Relaxed structures: Li2TaNbO6

In Li2TaNbO6, every Li atom was replaced by Na or K. Each began in the structure of Li2TaNbO6, and the atoms and the lattice relaxed within its symmetry.

Na2TaNbO6 (R-3), relaxed in PBE (VASP):
{"group": "R-3", "cell": {"a": 5.546, "c": 13.719}, "sites": [["Na", "6c", 0, 0, 0.2499], ["Nb", "3b", 0, 0, 0.5], ["O", "18f", 0.0003, 0.5601, 0.2499], ["Ta", "3a", 0, 0, 0]]}
